Relaxed structures: MgCd2Hg2Te5

In MgCd2Hg2Te5, every Cd atom was replaced by Mn, Zn or Pb. Each began in the structure of MgCd2Hg2Te5, and the atoms and the lattice relaxed within its symmetry.

MgCd2Hg2Te5 (Imm2), relaxed in r2SCAN (VASP):
{"group": "Imm2", "cell": {"a": 4.639, "b": 4.64, "c": 32.599}, "sites": [["Cd", "2a", 0, 0, 0.1987], ["Cd", "2a", 0, 0, 0.4004], ["Hg", "2a", 0, 0, 0.0012], ["Hg", "2a", 0, 0, 0.7995], ["Mg", "2a", 0, 0, 0.6], ["Te", "2b", 0, 0.5, 0.1481], ["Te", "2b", 0, 0.5, 0.3502], ["Te", "2b", 0, 0.5, 0.5521], ["Te", "2b", 0, 0.5, 0.7489], ["Te", "2b", 0, 0.5, 0.9506]]}

MgMn2Hg2Te5 (Imm2), spin-polarized, relaxed in r2SCAN (VASP):
{"group": "Imm2", "cell": {"a": 4.589, "b": 4.589, "c": 31.982}, "sites": [["Hg", "2a", 0, 0, 0.0005], ["Hg", "2a", 0, 0, 0.2003], ["Mg", "2a", 0, 0, 0.3985], ["Mn", "2a", 0, 0, 0.6004], ["Mn", "2a", 0, 0, 0.8003], ["Te", "2b", 0, 0.5, 0.1475], ["Te", "2b", 0, 0.5, 0.3482], ["Te", "2b", 0, 0.5, 0.5533], ["Te", "2b", 0, 0.5, 0.753], ["Te", "2b", 0, 0.5, 0.948]]}

MgMn2Hg2Te5 (Imm2), spin-polarized, relaxed in PBEsol (VASP):
{"group": "Imm2", "cell": {"a": 4.538, "b": 4.542, "c": 31.496}, "sites": [["Hg", "2b", 0, 0.5, 0.0017], ["Hg", "2b", 0, 0.5, 0.2001], ["Mg", "2b", 0, 0.5, 0.3979], ["Mn", "2b", 0, 0.5, 0.6008], ["Mn", "2b", 0, 0.5, 0.7995], ["Te", "2a", 0, 0, 0.1468], ["Te", "2a", 0, 0, 0.3462], ["Te", "2a", 0, 0, 0.5551], ["Te", "2a", 0, 0, 0.7533], ["Te", "2a", 0, 0, 0.9488]]}

MgZn2Hg2Te5 (Imm2), relaxed in r2SCAN (VASP):
{"group": "Imm2", "cell": {"a": 4.487, "b": 4.496, "c": 31.991}, "sites": [["Hg", "2a", 0, 0, 0.7996], ["Hg", "2a", 0, 0, 0.9978], ["Mg", "2a", 0, 0, 0.6029], ["Te", "2b", 0, 0.5, 0.1547], ["Te", "2b", 0, 0.5, 0.3537], ["Te", "2b", 0, 0.5, 0.552], ["Te", "2b", 0, 0.5, 0.7459], ["Te", "2b", 0, 0.5, 0.9442], ["Zn", "2a", 0, 0, 0.2005], ["Zn", "2a", 0, 0, 0.3988]]}

MgZn2Hg2Te5 (Imm2), relaxed in PBEsol (VASP):
{"group": "Imm2", "cell": {"a": 4.456, "b": 4.466, "c": 31.734}, "sites": [["Hg", "2b", 0, 0.5, 0.7997], ["Hg", "2b", 0, 0.5, 0.9974], ["Mg", "2b", 0, 0.5, 0.6028], ["Te", "2a", 0, 0, 0.1553], ["Te", "2a", 0, 0, 0.3536], ["Te", "2a", 0, 0, 0.5512], ["Te", "2a", 0, 0, 0.7463], ["Te", "2a", 0, 0, 0.944], ["Zn", "2b", 0, 0.5, 0.201], ["Zn", "2b", 0, 0.5, 0.3987]]}

MgPb2Hg2Te5 (Imm2), unstable to distortion according to a learned potential, relaxed in PBEsol (VASP):
{"group": "Imm2", "cell": {"a": 4.714, "b": 4.718, "c": 34.904}, "sites": [["Hg", "2b", 0, 0.5, 0.2004], ["Hg", "2b", 0, 0.5, 0.9935], ["Mg", "2b", 0, 0.5, 0.4051], ["Pb", "2b", 0, 0.5, 0.5969], ["Pb", "2b", 0, 0.5, 0.8036], ["Te", "2a", 0, 0, 0.1554], ["Te", "2a", 0, 0, 0.362], ["Te", "2a", 0, 0, 0.5389], ["Te", "2a", 0, 0, 0.7458], ["Te", "2a", 0, 0, 0.9483]]}

MgMn2Hg2Te5 (Imm2), held on the lattice of MgCd2Hg2Te5, spin-polarized, relaxed in r2SCAN (VASP):
{"group": "Imm2", "cell": {"a": 4.641, "b": 4.641, "c": 32.577}, "sites": [["Hg", "2b", 0, 0.5, 0.7998], ["Hg", "2b", 0, 0.5, 0.9993], ["Mg", "2b", 0, 0.5, 0.6014], ["Mn", "2b", 0, 0.5, 0.1999], ["Mn", "2b", 0, 0.5, 0.3995], ["Te", "2a", 0, 0, 0.1519], ["Te", "2a", 0, 0, 0.3524], ["Te", "2a", 0, 0, 0.5518], ["Te", "2a", 0, 0, 0.7472], ["Te", "2a", 0, 0, 0.9467]]}

MgMn2Hg2Te5 (Imm2), held on the lattice of MgCd2Hg2Te5, spin-polarized, relaxed in PBEsol (VASP):
{"group": "Imm2", "cell": {"a": 4.604, "b": 4.604, "c": 32.29}, "sites": [["Hg", "2a", 0, 0, 0.8], ["Hg", "2a", 0, 0, 0.9982], ["Mg", "2a", 0, 0, 0.6019], ["Mn", "2a", 0, 0, 0.2007], ["Mn", "2a", 0, 0, 0.3991], ["Te", "2b", 0, 0.5, 0.154], ["Te", "2b", 0, 0.5, 0.3531], ["Te", "2b", 0, 0.5, 0.5508], ["Te", "2b", 0, 0.5, 0.747], ["Te", "2b", 0, 0.5, 0.9451]]}
